Crystal record: AgCuCr3O7 (Fmmm)

The starting structure is that of NaLiTi3O7 (Fmmm), with Ti replaced by Cr, Li replaced by Cu, and Na replaced by Ag.

Method
VASP relaxed the atoms and the lattice in PBE+U, with PBE PAW potentials (O, Cr_pv, Cu, Ag), a 520 eV cutoff, Gaussian smearing of 0.05 eV, U = 3.7 eV on Cr d and 5×5×5 k-points along the computed cell's own vectors. r2SCAN was run once at that geometry, with no U, from the same starting spins. Its potential for Cr has the 3p shell in the core. The spins are collinear and spin–orbit coupling is left out, so no moment has an orbital part. An atom's moment is the part within a sphere round it, so the atoms' moments needn't add up to the cell's. In a test, such moments on V to Ni lay typically 0.2 to 0.4 μB from measured ordered moments. In a test, a search of spin orders like the one below ended with antiparallel spins for three in four known antiferromagnets, and with parallel ones for seven in eight ferromagnets.

Computing times, on virtual CPUs of a shared server
Method | k-points | Work | Runs | Total CPU time
PBE+U (VASP) | 5×5×5 | 1 cell of 24 atoms, relaxed | 6 | 13 h
r2SCAN (VASP) | 5×5×5 | 1 cell of 24 atoms, fixed geometry | 1 | 2.2 h
A total includes any relaxation, mostly from another method's geometry, and further runs for band edges, spin states, other properties or references, whose cells and meshes can differ.

In a metal, r2SCAN tends to overstate moments. The PBE+U formation energy is against the pure elements, each relaxed by the same method but with no U on Cr. It includes the fitted corrections of Wang et al. (2021) that the Materials Project uses: −0.687 eV for each O and −1.999 eV for each Cr. In a test on known compounds, such values lay typically 0.05 eV per atom from measured enthalpies, and over 0.18 in one case of ten. It doesn't show whether the crystal is stable against other compounds.

Structure
The crystal is orthorhombic, Fmmm (No. 69), with a = 5.736 Å, b = 11.214 Å, c = 16.503 Å. These and the sites are of the conventional cell, and the computed one has 24 atoms.

Element | Site | Position | Spin moment in PBE+U (μB) | Spin moment in r2SCAN (μB)
O | 16m | 0, 0.1308, 0.2366 | −0.16 | −0.11
O | 16j | 1/4, 1/4, 0.1343 | −0.17 | −0.09
O | 16n | 0.2281, 0, 0.1072 | −0.20 | −0.14
O | 8h | 0, 0.1737, 0 | −0.29 | −0.22
Cr | 8f | 1/4, 1/4, 1/4 | 2.61 | 2.42
Cr | 16m | 0, 0.1322, 0.1107 | 2.70 | 2.48
Cu | 8i | 0, 0, 0.3202 | −0.59 | −0.55
Ag | 8h | 0, 0.3768, 0 | −0.07 | −0.04

Results
Property | Method and value
Net spin moment of the 24-atom cell | PBE+U gives 12.00 μB, r2SCAN gives 12.00 μB
Formation energy | PBE+U gives −1.625 eV/atom
Volume | PBE+U gives 11.06 Å³ per atom

In PBE+U the state given has antiparallel spins that don't cancel, and no gap or one of under 0.1 eV. Its spins started with sizes of 4 μB on Cr and 1 μB on Cu. The crystal was first relaxed from a start with parallel spins, and two other patterns of signs were then tried at that geometry. The first state is the one given. The nearest other had antiparallel spins that don't cancel, with a net moment of 2.18 μB for this cell, and lay 93 meV per atom of Cr or Cu above it. An order that wasn't tried may lie lower. The relaxation kept the symmetry of the atoms and their starting spins. Any distortions of under 0.02 Å were then averaged out.